Relaxed structures: Ag2CuAl

In Ag2CuAl, every Ag atom was replaced by Ir or Pt. Each began in the structure of Ag2CuAl, and the atoms and the lattice relaxed within its symmetry.

Ag2CuAl (P3m1), relaxed in PBEsol (our DFT code):
{"group": "P3m1", "cell": {"a": 2.834, "c": 8.669}, "sites": [["Ag", "1a", 0, 0, 0.4848], ["Ag", "1c", "2/3", "1/3", 0.7606], ["Al", "1a", 0, 0, 0.0164], ["Cu", "1b", "1/3", "2/3", 0.2382]]}

Ag2CuAl (P3m1), relaxed in PBE (Quantum ESPRESSO):
{"group": "P3m1", "cell": {"a": 2.886, "c": 8.815}, "sites": [["Ag", "1a", 0, 0, 0.4844], ["Ag", "1c", "2/3", "1/3", 0.7625], ["Al", "1a", 0, 0, 0.0169], ["Cu", "1b", "1/3", "2/3", 0.2362]]}

Ag2CuAl (P3m1), relaxed in r2SCAN (our DFT code):
{"group": "P3m1", "cell": {"a": 2.849, "c": 8.762}, "sites": [["Ag", "1a", 0, 0, 0.4841], ["Ag", "1c", "2/3", "1/3", 0.7613], ["Al", "1a", 0, 0, 0.0175], ["Cu", "1b", "1/3", "2/3", 0.2372]]}

Ir2CuAl (P3m1), relaxed in PBEsol (our DFT code):
{"group": "P3m1", "cell": {"a": 2.724, "c": 8.388}, "sites": [["Al", "1a", 0, 0, 0.004], ["Cu", "1b", "1/3", "2/3", 0.242], ["Ir", "1a", 0, 0, 0.4953], ["Ir", "1c", "2/3", "1/3", 0.7587]]}

Ir2CuAl (P3m1), relaxed in PBE (Quantum ESPRESSO):
{"group": "P3m1", "cell": {"a": 2.754, "c": 8.475}, "sites": [["Al", "1a", 0, 0, 0.003], ["Cu", "1b", "1/3", "2/3", 0.2413], ["Ir", "1a", 0, 0, 0.496], ["Ir", "1c", "2/3", "1/3", 0.7598]]}

Ir2CuAl (P3m1), relaxed in r2SCAN (our DFT code):
{"group": "P3m1", "cell": {"a": 2.733, "c": 8.41}, "sites": [["Al", "1a", 0, 0, 0.0034], ["Cu", "1b", "1/3", "2/3", 0.2415], ["Ir", "1a", 0, 0, 0.4954], ["Ir", "1c", "2/3", "1/3", 0.7597]]}

Pt2CuAl (P3m1), relaxed in PBE (Quantum ESPRESSO):
{"group": "P3m1", "cell": {"a": 2.804, "c": 8.531}, "sites": [["Al", "1a", 0, 0, 0.0059], ["Cu", "1b", "1/3", "2/3", 0.2361], ["Pt", "1a", 0, 0, 0.4859], ["Pt", "1c", "2/3", "1/3", 0.7721]]}

Pt2CuAl (P3m1), relaxed in r2SCAN (our DFT code):
{"group": "P3m1", "cell": {"a": 2.781, "c": 8.477}, "sites": [["Al", "1a", 0, 0, 0.0064], ["Cu", "1b", "1/3", "2/3", 0.2362], ["Pt", "1a", 0, 0, 0.4845], ["Pt", "1c", "2/3", "1/3", 0.7729]]}

Pt2CuAl (P3m1), held on the lattice of Ag2CuAl, relaxed in PBEsol (our DFT code):
{"group": "P3m1", "cell": {"a": 2.834, "c": 8.669}, "sites": [["Al", "1a", 0, 0, 0.0036], ["Cu", "1b", "1/3", "2/3", 0.2383], ["Pt", "1a", 0, 0, 0.4862], ["Pt", "1c", "2/3", "1/3", 0.7719]]}

Pt2CuAl (P3m1), held on the lattice of Ag2CuAl, relaxed in PBE (Quantum ESPRESSO):
{"group": "P3m1", "cell": {"a": 2.886, "c": 8.816}, "sites": [["Al", "1a", 0, 0, 0.002], ["Cu", "1b", "1/3", "2/3", 0.2369], ["Pt", "1a", 0, 0, 0.4862], ["Pt", "1c", "2/3", "1/3", 0.7749]]}

Pt2CuAl (P3m1), held on the lattice of Ag2CuAl, relaxed in r2SCAN (our DFT code):
{"group": "P3m1", "cell": {"a": 2.849, "c": 8.762}, "sites": [["Al", "1a", 0, 0, 0.0035], ["Cu", "1b", "1/3", "2/3", 0.2365], ["Pt", "1a", 0, 0, 0.4836], ["Pt", "1c", "2/3", "1/3", 0.7764]]}
